Hf2Zr4TiNbO16 (Imm2)

This crystal was derived from HfZr2TiO8 (Cmm2; itself made from TiO2 by substitution) by replacing 50% of the Ti by Nb in an ordered pattern.

Method
Structure relaxed by PBEsol in the program VASP. Relaxed separately: the machine-learned potential MACE-MPA-0.

Computing times, on virtual CPUs of a shared server
Method | k-points | One run
PBEsol (VASP) | 6×6×6 | 7.8 min on 16 CPUs
MACE-MPA-0 | n/a | under 1 s on 1 CPU
One run is the wall time to compute the 24-atom cell from scratch, at fixed geometry with those k-points, plus any analysis of its bands, orbitals and charges, which differs between methods.

PBEsol often misses the gap of magnetic compounds like this one. The spins were started parallel, and another order may lie lower.

Structure
data_Hf2Zr4TiNbO16
_symmetry_space_group_name_H-M 'Imm2'
_symmetry_Int_Tables_number 44
_cell_length_a 6.781
_cell_length_b 6.806
_cell_length_c 12.71
_cell_angle_alpha 90
_cell_angle_beta 90
_cell_angle_gamma 90
loop_
_atom_site_label
_atom_site_fract_x
_atom_site_fract_y
_atom_site_fract_z
O1 0.3064 0 0.8763
O2 0.3062 0 0.3763
O3 0 0.195 0.0057
O4 0 0.1936 0.5043
O5 0.2969 0 0.6237
O6 0.2982 0 0.1239
O7 0 0.193 0.244
O8 0 0.1913 0.7456
Nb1 0 0 0.6246
Ti1 0 0 0.1247
Zr1 0 0 0.8806
Zr2 0 0 0.3703
Zr3 0 0.5 0.25
Zr4 0.5 0 0.2473
Hf1 0 0.5 0.0003
Hf2 0.5 0 0.0026

Properties
Formation energy (eV/atom): PBEsol gives −3.350, MACE-MPA-0 gives −3.394
Spin moment per atom (μB): PBEsol gives 0.01
Volume per atom (Å³): PBEsol gives 12.22, MACE-MPA-0 gives 12.73
Bulk modulus (GPa): MACE-MPA-0 gives 200

It has no band gap in PBEsol, and the states at the Fermi level are mainly Ti d and Nb d.

Stability
At 0 K, MACE-MPA-0 finds no imaginary vibration at the zone centre. Its PBEsol energy of mixing from HfZr2TiO8 and HfZr2NbO8 in the Cmm2 structure is −5 meV/atom.